Relaxed structures: La2AuCu

The outermost plane of Au on both faces of a (110) film of La2AuCu was replaced by Ag, Pt or Hg. The film has 16 atoms in its cell. They relaxed, at the in-plane lattice that an earlier step gave it.

A (110) film of La2AuCu, about 8 Å thick (on the ordered crystal's own axes), relaxed in PBEsol:
16
Lattice="5.7892 0 0 0 8.8092 0 0 0 20.6072" pbc="T T F"
Au 4.395 8.291 6.859
La 1.451 7.251 7.162
La 5.725 2.1 7.616
Cu 2.787 1.115 8.189
Cu 0.067 4.979 8.595
La 2.917 4.157 9.044
La 4.481 7.637 9.71
Au 1.594 6.707 10.167
Au 4.489 1.898 10.44
La 1.587 0.967 10.897
La 0.022 4.447 11.563
Cu 2.961 3.625 12.012
Cu 5.682 7.489 12.418
La 2.831 6.504 12.991
La 4.346 1.353 13.445
Au 1.501 0.313 13.748

A (110) film of La2AuCu, about 8 Å thick (on the ordered crystal's own axes), with Ag for the outermost Au, relaxed in PBEsol:
16
Lattice="5.7892 0 0 0 8.8092 0 0 0 19.8988" pbc="T T F"
Ag 4.294 8.3 6.375
La 1.387 7.217 6.86
La 5.779 2.089 7.271
Cu 2.816 1.1 7.843
Cu 0.095 4.948 8.266
La 2.961 4.165 8.667
La 4.48 7.649 9.341
Au 1.606 6.695 9.838
Au 4.5 1.909 10.061
La 1.586 0.955 10.558
La 0.066 4.439 11.232
Cu 2.99 3.656 11.633
Cu 5.711 7.504 12.056
La 2.885 6.516 12.628
La 4.281 1.388 13.039
Ag 1.4 0.305 13.524

A (110) film of La2AuCu, about 8 Å thick (on the ordered crystal's own axes), with Pt for the outermost Au, relaxed in PBEsol:
16
Lattice="5.7892 0 0 0 8.8092 0 0 0 19.8988" pbc="T T F"
Pt 4.524 8.336 6.622
La 1.458 7.34 6.751
La 5.694 2.011 7.269
Cu 2.795 1.09 7.858
Cu 0.033 4.982 8.212
La 2.888 4.139 8.737
La 4.459 7.633 9.273
Au 1.566 6.73 9.758
Au 4.461 1.874 10.141
La 1.564 0.972 10.626
La 5.783 4.466 11.162
Cu 2.928 3.622 11.687
Cu 5.69 7.514 12.041
La 2.799 6.593 12.63
La 4.353 1.265 13.147
Pt 1.63 0.268 13.277

A (110) film of La2AuCu, about 8 Å thick (on the ordered crystal's own axes), with Hg for the outermost Au, relaxed in PBEsol:
16
Lattice="5.7892 0 0 0 8.8092 0 0 0 19.8988" pbc="T T F"
Hg 3.769 7.856 6.658
La 0.137 1.817 7.133
La 0.875 6.836 7.117
Cu 3.021 1.295 7.687
La 3.239 4.353 8.257
Cu 0.318 4.366 8.669
La 4.561 7.691 9.723
Au 4.603 2.209 9.859
Au 1.709 6.395 10.04
La 1.667 0.913 10.176
Cu 3.213 4.238 11.23
La 0.345 4.252 11.642
Cu 0.127 7.309 12.212
La 3.769 1.768 12.781
La 3.032 6.787 12.765
Hg 0.874 0.749 13.24
